Sc6ZnAl5 (Cmmm)

The starting structure is a calculated one from the Alexandria database (agm006102458).

How was it computed?
We optimised the atoms and lattice with plane-wave r2SCAN in our DFT code, keeping the symmetry. We then ran the hybrid HSE06 (our DFT code) on the result. For comparison we relaxed it with PBEsol (our DFT code) and the machine-learned potential MACE-MPA-0.

Computing times, on virtual CPUs of a shared AMD EPYC server
Method | k-points | One run
r2SCAN (our DFT code) | 8×8×5 | 84 s on 1 CPU
r2SCAN (VASP) | 8×8×5 | not given
PBEsol (our DFT code) | 8×8×5 | 54 s on 1 CPU
r2SCAN+D3(BJ) (our DFT code) | 8×8×5 | 86 s on 2 CPUs
HSE06 (our DFT code) | 8×8×5 | 61 s on 8 CPUs
MACE-MPA-0 | n/a | under 1 s on 1 CPU
One run is the wall time to compute the 12-atom cell from scratch, at fixed geometry with those k-points, plus any analysis of its bands, orbitals and charges, which differs between methods.

HSE06 tends to make a metal's bands too wide and its moments too large, so a GGA is often nearer to measurement. The density of states is a broadened average over interpolated bands, and can be 20% or more from the value at the Fermi level itself.

Where are the atoms?
The crystal is orthorhombic (Cmmm). Its primitive cell in POSCAR format:
Sc6ZnAl5
1.0
2.3759 -7.1308 0
2.3759 7.1308 0
0 0 6.7531
Al Sc Zn
5 6 1
Direct
0.5 0.5 0.5
0.8324 0.1676 0
0.1676 0.8324 0
0.8323 0.1677 0.5
0.1677 0.8323 0.5
0 0 0.2456
0 0 0.7544
0.6645 0.3355 0.2482
0.3355 0.6645 0.7518
0.3355 0.6645 0.2482
0.6645 0.3355 0.7518
0.5 0.5 0

What does the calculation predict?
Formation energy (eV/atom): r2SCAN gives −0.489, PBEsol gives −0.462, MACE-MPA-0 gives −0.441
Volume per atom (Å³): r2SCAN gives 19.07, PBEsol gives 18.62, MACE-MPA-0 gives 19.39
Bulk modulus (GPa): PBEsol gives 82, MACE-MPA-0 gives 80
Density of states within 0.4 eV of E_F (states/eV per atom): r2SCAN gives 0.46, HSE06 gives 0.34, PBEsol gives 0.51
Shear modulus (GPa): PBEsol gives 46, MACE-MPA-0 gives 51
Debye temperature from elasticity (K): PBEsol gives 451, MACE-MPA-0 gives 479
Highest phonon at Γ (cm⁻¹): PBEsol gives 335, MACE-MPA-0 gives 296

It has no band gap in r2SCAN, and the states at the Fermi level are mainly Sc d. It has none in HSE06 either.

What is known of its stability?
At 0 K, PBEsol finds no imaginary vibration at the zone centre.